Relaxed structures: InGa2Sb3

Films of InGa2Sb3 with (110) faces were cut to different thicknesses. Each has the bulk's composition, and bare surfaces. Indices refer to the conventional cell of the ordered crystal (Cmc21). On the hexagonal axes of the simpler crystal in which Ga and In aren't told apart, (110) is of the type {21-30}. The in-plane lattice was held at the bulk's, and all atoms relaxed.

InGa2Sb3 (Cmc21), relaxed in r2SCAN+rVV10:
{"group": "Cmc2_1", "cell": {"a": 4.394, "b": 22.871, "c": 7.257}, "sites": [["Ga", "4a", 0, 0.0566, 0.9987], ["Ga", "4a", 0, 0.2782, 0.5005], ["In", "4a", 0, 0.3884, 0.9984], ["Sb", "4a", 0, 0.0502, 0.6349], ["Sb", "4a", 0, 0.2727, 0.1329], ["Sb", "4a", 0, 0.3884, 0.6099]]}

The (110) surface of InGa2Sb3 (Cmc21), 4.3 Å film, relaxed in HSE06:
12
Lattice="7.2857 0 0 0 11.7094 0 0 0 16.3573" pbc="T T F"
Sb 6.385 9.549 6.406
Sb 2.546 7.1 6.713
Sb 6.089 2.032 7.323
In 3.78 9.511 7.437
Ga 0.169 7.554 7.75
Ga 0.154 11.531 7.746
Ga 3.796 1.85 8.611
Ga 3.812 5.826 8.607
In 0.137 3.87 8.92
Sb 2.446 11.348 9.034
Sb 6.188 6.281 9.645
Sb 2.743 3.832 9.951

The (110) surface of InGa2Sb3 (Cmc21), 4.3 Å film, relaxed in PBEsol:
12
Lattice="7.2547 0 0 0 11.6499 0 0 0 16.3573" pbc="T T F"
Sb 6.355 9.482 6.447
Sb 2.529 7.087 6.698
Sb 6.06 1.999 7.277
In 3.759 9.472 7.492
Ga 0.179 7.5 7.786
Ga 0.16 11.462 7.769
Ga 3.787 1.85 8.588
Ga 3.806 5.813 8.571
In 0.131 3.841 8.865
Sb 2.433 11.314 9.081
Sb 6.156 6.225 9.66
Sb 2.728 3.831 9.91

The (110) surface of InGa2Sb3 (Cmc21), 4.3 Å film, relaxed in r2SCAN:
12
Lattice="7.29 0 0 0 11.7029 0 0 0 16.3573" pbc="T T F"
Sb 6.395 9.54 6.415
Sb 2.545 7.091 6.718
Sb 6.087 2.023 7.328
In 3.783 9.505 7.44
Ga 0.15 11.522 7.749
Ga 0.174 7.546 7.752
Ga 3.795 1.851 8.608
Ga 3.819 5.827 8.606
In 0.138 3.868 8.918
Sb 2.442 11.35 9.029
Sb 6.19 6.282 9.639
Sb 2.75 3.833 9.943

The (110) surface of InGa2Sb3 (Cmc21), 13.0 Å film, relaxed in HSE06:
36
Lattice="7.2857 0 0 0 11.7094 0 0 0 25.0007" pbc="T T F"
Sb 6.56 9.718 6.276
Sb 2.656 6.828 6.884
In 3.919 9.309 7.045
Sb 6.363 2.05 7.517
Ga 0.242 7.633 7.508
Ga 7.112 11.334 8.346
Sb 2.552 11.407 8.321
Ga 3.966 1.905 8.474
Ga 3.57 6.288 9.325
Sb 6.267 6.319 9.416
In 7.213 3.632 9.685
Sb 2.774 3.785 9.894
In 3.578 10.45 10.829
Sb 6.42 10.45 10.782
Sb 2.62 7.823 11.303
Ga 7.22 7.951 11.317
Sb 6.251 2.82 12.223
Ga 3.585 2.94 12.3
Ga 7.228 0.402 12.7
Sb 2.608 0.522 12.778
Ga 3.577 7.1 13.684
Sb 6.263 7.229 13.697
Sb 2.777 4.601 14.219
In 7.221 4.602 14.172
Sb 6.417 11.266 15.106
In 3.57 11.419 15.316
Sb 2.624 8.732 15.584
Ga 7.213 8.763 15.676
Ga 0.323 1.437 16.527
Sb 6.195 3.645 16.679
Ga 3.469 3.717 16.655
Sb 2.72 1.292 17.483
Ga 3.885 7.418 17.492
In 0.276 5.742 17.956
Sb 6.299 8.224 18.117
Sb 2.917 5.333 18.725

The (110) surface of InGa2Sb3 (Cmc21), 13.0 Å film, relaxed in PBEsol:
36
Lattice="7.2547 0 0 0 11.6499 0 0 0 25.0007" pbc="T T F"
Sb 6.538 9.674 6.32
Sb 2.643 6.785 6.914
In 3.911 9.254 7.117
Sb 6.345 2.024 7.536
Ga 0.251 7.607 7.56
Sb 2.523 11.364 8.327
Ga 7.071 11.267 8.395
Ga 3.963 1.889 8.513
Ga 3.559 6.264 9.342
Sb 6.239 6.276 9.433
In 7.184 3.6 9.701
Sb 2.765 3.773 9.902
In 3.556 10.402 10.82
Sb 6.388 10.386 10.808
Sb 2.605 7.784 11.307
Ga 7.19 7.898 11.322
Sb 6.219 2.802 12.228
Ga 3.566 2.926 12.293
Ga 7.194 0.4 12.707
Sb 2.591 0.523 12.773
Ga 3.563 7.077 13.678
Sb 6.232 7.191 13.694
Sb 2.761 4.589 14.193
In 7.183 4.573 14.181
Sb 6.393 11.202 15.099
In 3.557 11.374 15.3
Sb 2.611 8.699 15.568
Ga 7.186 8.711 15.658
Ga 0.336 1.436 16.488
Ga 3.443 3.708 16.606
Sb 6.151 3.611 16.673
Ga 3.878 7.368 17.441
Sb 2.717 1.302 17.464
In 0.284 5.721 17.884
Sb 6.27 8.19 18.087
Sb 2.911 5.301 18.68

The (110) surface of InGa2Sb3 (Cmc21), 13.0 Å film, relaxed in r2SCAN:
36
Lattice="7.29 0 0 0 11.7029 0 0 0 25.0007" pbc="T T F"
Sb 6.568 9.705 6.287
Sb 2.651 6.819 6.898
In 3.922 9.301 7.055
Sb 6.361 2.042 7.524
Ga 0.243 7.627 7.519
Sb 2.552 11.414 8.31
Ga 7.123 11.325 8.352
Ga 3.969 1.907 8.481
Ga 3.575 6.285 9.334
Sb 6.268 6.316 9.418
In 7.219 3.628 9.69
Sb 2.78 3.785 9.895
In 3.58 10.447 10.821
Sb 6.427 10.443 10.785
Sb 2.617 7.817 11.307
Ga 7.225 7.945 11.317
Sb 6.251 2.813 12.228
Ga 3.589 2.94 12.299
Ga 7.234 0.401 12.701
Sb 2.606 0.528 12.773
Ga 3.58 7.098 13.684
Sb 6.262 7.226 13.694
Sb 2.782 4.6 14.216
In 7.225 4.596 14.18
Sb 6.425 11.259 15.105
In 3.574 11.415 15.31
Sb 2.623 8.727 15.583
Ga 7.22 8.758 15.667
Ga 0.324 1.433 16.52
Ga 3.478 3.718 16.649
Sb 6.197 3.629 16.691
Sb 2.716 1.298 17.477
Ga 3.888 7.417 17.481
In 0.277 5.742 17.946
Sb 6.296 8.224 18.103
Sb 2.923 5.338 18.713

The (110) surface of InGa2Sb3 (Cmc21), 13.0 Å film, relaxed in r2SCAN+rVV10:
36
Lattice="7.2566 0 0 0 11.6456 0 0 0 25.0007" pbc="T T F"
Sb 6.541 9.658 6.308
Sb 2.642 6.768 6.914
In 3.905 9.247 7.086
Sb 6.338 2.039 7.529
Ga 0.245 7.586 7.541
Sb 2.537 11.359 8.327
Ga 7.086 11.272 8.369
Ga 3.956 1.901 8.496
Ga 3.557 6.254 9.348
Sb 6.238 6.282 9.434
In 7.186 3.606 9.701
Sb 2.766 3.766 9.909
In 3.562 10.396 10.829
Sb 6.395 10.392 10.79
Sb 2.603 7.778 11.312
Ga 7.19 7.906 11.322
Sb 6.22 2.798 12.228
Ga 3.57 2.926 12.302
Ga 7.198 0.398 12.699
Sb 2.591 0.526 12.773
Ga 3.562 7.064 13.678
Sb 6.231 7.192 13.689
Sb 2.767 4.577 14.21
In 7.19 4.573 14.172
Sb 6.394 11.203 15.091
In 3.558 11.363 15.3
Sb 2.609 8.687 15.566
Ga 7.186 8.715 15.653
Ga 0.328 1.423 16.505
Ga 3.458 3.697 16.632
Sb 6.165 3.61 16.673
Sb 2.71 1.285 17.472
Ga 3.873 7.383 17.459
In 0.277 5.722 17.915
Sb 6.27 8.201 18.086
Sb 2.913 5.311 18.693
